Relaxed structures: SnWS3Se

In SnWS3Se, every Sn atom was replaced by Fe or Pb. Each began in the structure of SnWS3Se, and the atoms and the lattice relaxed within its symmetry.

PbWS3Se (P3m1), unstable to distortion according to a learned potential, relaxed in rev-vdW-DF2 (VASP):
{"group": "P3m1", "cell": {"a": 3.562, "c": 11.922}, "sites": [["Pb", "1c", "2/3", "1/3", 0.1201], ["S", "1a", 0, 0, 0.9808], ["S", "1b", "1/3", "2/3", 0.2598], ["S", "1c", "2/3", "1/3", 0.7505], ["Se", "1a", 0, 0, 0.5021], ["W", "1b", "1/3", "2/3", 0.6366]]}

PbWS3Se (P3m1), held on the lattice of SnWS3Se, relaxed in rev-vdW-DF2 (VASP):
{"group": "P3m1", "cell": {"a": 3.502, "c": 11.966}, "sites": [["Pb", "1c", "2/3", "1/3", 0.1203], ["S", "1a", 0, 0, 0.9796], ["S", "1b", "1/3", "2/3", 0.2614], ["S", "1c", "2/3", "1/3", 0.7524], ["Se", "1a", 0, 0, 0.5], ["W", "1b", "1/3", "2/3", 0.6363]]}
